Cubic IrGa2 from first principles

This crystal was modelled from IrIn2 (Fm-3m) by replacing In by Ga.

Method
Our DFT code relaxed the cell in r2SCAN, with our DFT code's soft PAW datasets, plane waves to 500 eV, Gaussian smearing of 0.1 eV. A copy was also relaxed with PBEsol (our DFT code).

Computing times, on virtual CPUs of a shared AMD EPYC server
Method | k-points | One run
r2SCAN (our DFT code) | 10×10×10 | 16 s on 1 CPU
PBEsol (our DFT code) | 10×10×10 | 11 s on 1 CPU
revTPSS (VASP) | 10×10×10 | not given
rMGGAC (VASP) | 10×10×10 | not given
HSE06 (our DFT code) | 8×8×8 | 32 s on 2 CPUs
N12-SX (VASP) | 8×8×8 | not given
One run is the wall time to compute the 3-atom cell from scratch, at fixed geometry with those k-points, plus any analysis of its bands, orbitals and charges, which differs between methods. N12-SX (VASP) takes its exact exchange from every second k-point along each axis.

The plasma energy is the unscreened one, from the bands' slopes on the Fermi surface, which was sampled on a fine grid of its own, and not on the k-mesh. It is not the plasmon's energy, which is shifted by transitions between bands. Among metals that have been measured, Drude fits to optical data mostly come within 10% of such values for simple and noble metals. They are up to about 40% lower for transition metals and their compounds, and lower still for strongly correlated ones. Spin-orbit coupling can matter with Ir: in tests on metals with 5d elements, it lowered the plasma energy by 5% typically and 17% at most. The resistivity is only the part that phonons cause in a perfect, ordered crystal, by the Boltzmann equation with harmonic phonons and no thermal expansion. In tests, half of 74 compounds measured 1.1 to 2 times r2SCAN's value, or 1.2 to 2.1 times PBEsol's, in part from their defects. A quarter measured more, carbides often several times as much, and a few about a third less than was computed. Spin-orbit coupling is left out, and can matter with Ir: in tests with Ta, W, Re, Ir and Pt, leaving it out put the resistivity 4 to 36% low.

Properties
Formation energy (eV/atom): r2SCAN gives −0.426, PBEsol gives −0.356
Volume per atom (Å³): r2SCAN gives 16.92, PBEsol gives 16.81
Resistivity from phonons at 300 K (mean over directions), in μΩ cm: r2SCAN gives 14.29, PBEsol gives 13.47
Drude plasma energy (mean over directions), in eV: r2SCAN gives 7.65, PBEsol gives 7.49

It has no band gap in r2SCAN, and the states at the Fermi level are mainly Ga p and Ir d. It has none in HSE06 or N12-SX either.

Stability
At 0 K, r2SCAN finds no imaginary vibration in a supercell of 192 atoms, though the machine-learned potential SevenNet-0 finds almost no stiffness against one strain.

Structure
The crystal is cubic (Fm-3m). Its primitive cell in fractional coordinates:
a, b, c = 4.156, 4.156, 4.156 Å; α, β, γ = 60°, 60°, 60°
Ga 0.25 0.25 0.25
Ga 0.75 0.75 0.75
Ir 0 0 0